Relaxed structures: Cd3HgZnTe5

In Cd3HgZnTe5, a fraction x of the Zn atoms was replaced by Mg. Every composition used one cell of 20 atoms with 2 of these sites, and the atoms and the lattice relaxed.

Cd3HgZnTe5 (Cm), relaxed in PBE (VASP):
{"group": "Cm", "cell": {"a": 7.998, "b": 4.63, "c": 19.082, "beta": 97.98}, "sites": [["Cd", "2a", 0.0013, 0, 0.0058], ["Cd", "2a", 0.1006, 0.5, 0.8018], ["Cd", "2a", 0.1992, 0, 0.5978], ["Hg", "2a", 0.2977, 0.5, 0.3924], ["Te", "2a", 0.0503, 0.5, 0.6507], ["Te", "2a", 0.1492, 0, 0.4468], ["Te", "2a", 0.2471, 0.5, 0.2407], ["Te", "2a", 0.3525, 0, 0.0587], ["Te", "2a", 0.4517, 0.5, 0.8548], ["Zn", "2a", 0.4005, 0, 0.2005]]}

Cd3HgMgTe5 (Cm), relaxed in PBE (VASP):
{"group": "Cm", "cell": {"a": 8.089, "b": 4.681, "c": 19.202, "beta": 98.03}, "sites": [["Cd", "2a", 0.0003, 0, 0.0018], ["Cd", "2a", 0.1002, 0.5, 0.8009], ["Cd", "2a", 0.1999, 0, 0.5998], ["Hg", "2a", 0.2998, 0.5, 0.3974], ["Mg", "2a", 0.4, 0, 0.2011], ["Te", "2a", 0.05, 0.5, 0.6501], ["Te", "2a", 0.1502, 0, 0.4492], ["Te", "2a", 0.2484, 0.5, 0.2458], ["Te", "2a", 0.3507, 0, 0.0527], ["Te", "2a", 0.4505, 0.5, 0.8512]]}
